Relaxed structures: Fe2Ni9As

Hydrostatic pressure was applied to Fe2Ni9As. The atoms and the lattice relaxed at each pressure.

Fe2Ni9As (P4/mmm), spin-polarized, relaxed in optPBE-vdW (VASP):
{"group": "P4/mmm", "cell": {"a": 3.571, "c": 10.755}, "sites": [["As", "1a", 0, 0, 0], ["Fe", "2g", 0, 0, 0.3369], ["Ni", "1c", 0.5, 0.5, 0], ["Ni", "2e", 0, 0.5, 0.5], ["Ni", "2h", 0.5, 0.5, 0.3353], ["Ni", "4i", 0, 0.5, 0.1726]]}

Fe2Ni9As (P4/mmm), spin-polarized, relaxed in r2SCAN (VASP):
{"group": "P4/mmm", "cell": {"a": 3.526, "c": 10.618}, "sites": [["As", "1a", 0, 0, 0], ["Fe", "2g", 0, 0, 0.3364], ["Ni", "1c", 0.5, 0.5, 0], ["Ni", "2e", 0, 0.5, 0.5], ["Ni", "2h", 0.5, 0.5, 0.3345], ["Ni", "4i", 0, 0.5, 0.1713]]}

Fe2Ni9As (P4/mmm), at 2.5 GPa, spin-polarized, relaxed in PBEsol (VASP):
{"group": "P4/mmm", "cell": {"a": 3.493, "c": 10.483}, "sites": [["As", "1a", 0, 0, 0], ["Fe", "2g", 0, 0, 0.3364], ["Ni", "1c", 0.5, 0.5, 0], ["Ni", "2e", 0, 0.5, 0.5], ["Ni", "2h", 0.5, 0.5, 0.3348], ["Ni", "4i", 0, 0.5, 0.171]]}

Fe2Ni9As (P4/mmm), at 2.5 GPa, spin-polarized, relaxed in optPBE-vdW (VASP):
{"group": "P4/mmm", "cell": {"a": 3.556, "c": 10.702}, "sites": [["As", "1a", 0, 0, 0], ["Fe", "2g", 0, 0, 0.3367], ["Ni", "1c", 0.5, 0.5, 0], ["Ni", "2e", 0, 0.5, 0.5], ["Ni", "2h", 0.5, 0.5, 0.3352], ["Ni", "4i", 0, 0.5, 0.1722]]}

Fe2Ni9As (P4/mmm), at 2.5 GPa, spin-polarized, relaxed in r2SCAN (VASP):
{"group": "P4/mmm", "cell": {"a": 3.513, "c": 10.573}, "sites": [["As", "1a", 0, 0, 0], ["Fe", "2g", 0, 0, 0.3364], ["Ni", "1c", 0.5, 0.5, 0], ["Ni", "2e", 0, 0.5, 0.5], ["Ni", "2h", 0.5, 0.5, 0.3345], ["Ni", "4i", 0, 0.5, 0.1711]]}

Fe2Ni9As (P4/mmm), at 5 GPa, spin-polarized, relaxed in PBEsol (VASP):
{"group": "P4/mmm", "cell": {"a": 3.481, "c": 10.442}, "sites": [["As", "1a", 0, 0, 0], ["Fe", "2g", 0, 0, 0.3363], ["Ni", "1c", 0.5, 0.5, 0], ["Ni", "2e", 0, 0.5, 0.5], ["Ni", "2h", 0.5, 0.5, 0.3348], ["Ni", "4i", 0, 0.5, 0.1709]]}

Fe2Ni9As (P4/mmm), at 5 GPa, spin-polarized, relaxed in optPBE-vdW (VASP):
{"group": "P4/mmm", "cell": {"a": 3.541, "c": 10.651}, "sites": [["As", "1a", 0, 0, 0], ["Fe", "2g", 0, 0, 0.3366], ["Ni", "1c", 0.5, 0.5, 0], ["Ni", "2e", 0, 0.5, 0.5], ["Ni", "2h", 0.5, 0.5, 0.3352], ["Ni", "4i", 0, 0.5, 0.172]]}

Fe2Ni9As (P4/mmm), at 5 GPa, spin-polarized, relaxed in r2SCAN (VASP):
{"group": "P4/mmm", "cell": {"a": 3.5, "c": 10.531}, "sites": [["As", "1a", 0, 0, 0], ["Fe", "2g", 0, 0, 0.3364], ["Ni", "1c", 0.5, 0.5, 0], ["Ni", "2e", 0, 0.5, 0.5], ["Ni", "2h", 0.5, 0.5, 0.3344], ["Ni", "4i", 0, 0.5, 0.171]]}

Fe2Ni9As (P4/mmm), at 7.5 GPa, spin-polarized, relaxed in PBEsol (VASP):
{"group": "P4/mmm", "cell": {"a": 3.47, "c": 10.404}, "sites": [["As", "1a", 0, 0, 0], ["Fe", "2g", 0, 0, 0.3362], ["Ni", "1c", 0.5, 0.5, 0], ["Ni", "2e", 0, 0.5, 0.5], ["Ni", "2h", 0.5, 0.5, 0.3348], ["Ni", "4i", 0, 0.5, 0.1708]]}

Fe2Ni9As (P4/mmm), at 7.5 GPa, spin-polarized, relaxed in optPBE-vdW (VASP):
{"group": "P4/mmm", "cell": {"a": 3.528, "c": 10.604}, "sites": [["As", "1a", 0, 0, 0], ["Fe", "2g", 0, 0, 0.3366], ["Ni", "1c", 0.5, 0.5, 0], ["Ni", "2e", 0, 0.5, 0.5], ["Ni", "2h", 0.5, 0.5, 0.3352], ["Ni", "4i", 0, 0.5, 0.1718]]}

Fe2Ni9As (P4/mmm), at 7.5 GPa, spin-polarized, relaxed in LDA (GPAW):
{"group": "P4/mmm", "cell": {"a": 3.436, "c": 10.299}, "sites": [["As", "1a", 0, 0, 0], ["Fe", "2g", 0, 0, 0.3362], ["Ni", "1c", 0.5, 0.5, 0], ["Ni", "2e", 0, 0.5, 0.5], ["Ni", "2h", 0.5, 0.5, 0.3351], ["Ni", "4i", 0, 0.5, 0.1712]]}

Fe2Ni9As (P4/mmm), at 7.5 GPa, spin-polarized, relaxed in r2SCAN (VASP):
{"group": "P4/mmm", "cell": {"a": 3.488, "c": 10.491}, "sites": [["As", "1a", 0, 0, 0], ["Fe", "2g", 0, 0, 0.3363], ["Ni", "1c", 0.5, 0.5, 0], ["Ni", "2e", 0, 0.5, 0.5], ["Ni", "2h", 0.5, 0.5, 0.3344], ["Ni", "4i", 0, 0.5, 0.1708]]}
